Relaxed structures: CdHg2SeTe2

Shear strain was applied to CdHg2SeTe2 between [1-100] and [11-20]. The strain is the decrease of the right angle between them, in hundredths of a radian. Indices refer to the conventional cell of the ordered crystal (P3m1). Only the atoms relaxed in the strained cells.

CdHg2SeTe2 (P3m1), relaxed in PBE:
{"group": "P3m1", "cell": {"a": 4.602, "c": 11.26}, "sites": [["Cd", "1c", "2/3", "1/3", 0.3468], ["Hg", "1a", 0, 0, 0.6543], ["Hg", "1b", "1/3", "2/3", 0.9995], ["Se", "1a", 0, 0, 0.4128], ["Te", "1b", "1/3", "2/3", 0.7455], ["Te", "1c", "2/3", "1/3", 0.0911]]}

CdHg2SeTe2 (P3m1), +1.8% shear strain between [1-100] and [11-20], relaxed in PBE:
6
Lattice="4.0069 2.3373 0 -3.9655 2.2656 0 0 0 11.2585" pbc="T T T"
Te -1.308 2.3 1.025
Cd -1.307 2.285 3.904
Se 1.35 2.322 4.648
Hg 1.349 2.3 7.367
Te 0 0.01 8.393
Hg 0.041 4.592 11.253

CdHg2SeTe2 (P3m1), +3.6% shear strain between [1-100] and [11-20], relaxed in PBE:
6
Lattice="4.0277 2.3732 0 -3.9448 2.2297 0 0 0 11.2585" pbc="T T T"
Te -1.288 2.297 1.025
Cd -1.284 2.268 3.904
Se 1.373 2.342 4.648
Hg 1.368 2.301 7.367
Te -0.001 0.019 8.393
Hg 0.081 4.581 11.253

CdHg2SeTe2 (P3m1), +5.4% shear strain between [1-100] and [11-20], relaxed in PBE:
6
Lattice="4.0484 2.4091 0 -3.9241 2.1938 0 0 0 11.2585" pbc="T T T"
Te -1.268 2.294 1.026
Cd -1.26 2.251 3.903
Se 1.396 2.362 4.648
Hg 1.387 2.303 7.367
Te -0.002 0.029 8.393
Hg 0.121 4.57 11.253

CdHg2SeTe2 (P3m1), +5.4% shear strain between [1-100] and [11-20], relaxed in r2SCAN:
6
Lattice="4.0028 2.382 0 -3.8799 2.1691 0 0 0 11.1321" pbc="T T T"
Te -1.254 2.268 1.016
Cd -1.244 2.226 3.869
Se 1.381 2.344 4.593
Hg 1.37 2.273 7.282
Te -0.003 0.031 8.295
Hg 0.119 4.512 11.124
